Relaxed structures: TaVNb2O10

In TaVNb2O10, every O atom was replaced by S or Se. Each began in the structure of TaVNb2O10, and the atoms and the lattice relaxed within its symmetry.

TaVNb2O10 (Cm), unstable to distortion according to a learned potential, relaxed in PBEsol (VASP):
{"group": "Cm", "cell": {"a": 7.62, "b": 7.52, "c": 6.783, "beta": 108.13}, "sites": [["Nb", "2a", 0.1862, 0.5, 0.2175], ["Nb", "2a", 0.3227, 0, 0.8128], ["O", "2a", 0.0876, 0, 0.8689], ["O", "2a", 0.0898, 0.5, 0.8766], ["O", "2a", 0.2587, 0, 0.4876], ["O", "2a", 0.2625, 0.5, 0.5012], ["O", "2a", 0.4094, 0, 0.1334], ["O", "2a", 0.4157, 0.5, 0.1352], ["O", "4b", 0.1799, 0.2384, 0.1963], ["O", "4b", 0.2969, 0.2477, 0.7692], ["Ta", "2a", 0.3265, 0.5, 0.8067], ["V", "2a", 0.1872, 0, 0.2291]]}

TaVNb2S10 (Cm), unstable to distortion according to a learned potential, relaxed in BLYP (SIESTA):
{"group": "Cm", "cell": {"a": 9.823, "b": 9.536, "c": 7.946, "beta": 108.19}, "sites": [["Nb", "2a", 0.1653, 0.5, 0.173], ["Nb", "2a", 0.3276, 0, 0.8208], ["S", "2a", 0.0856, 0.5, 0.8329], ["S", "2a", 0.0898, 0, 0.8695], ["S", "2a", 0.2364, 0, 0.4951], ["S", "2a", 0.2678, 0.5, 0.4983], ["S", "2a", 0.4122, 0, 0.1658], ["S", "2a", 0.4132, 0.5, 0.1411], ["S", "4b", 0.1701, 0.2472, 0.1842], ["S", "4b", 0.3279, 0.2479, 0.8133], ["Ta", "2a", 0.3266, 0.5, 0.8017], ["V", "2a", 0.1793, 0, 0.2067]]}
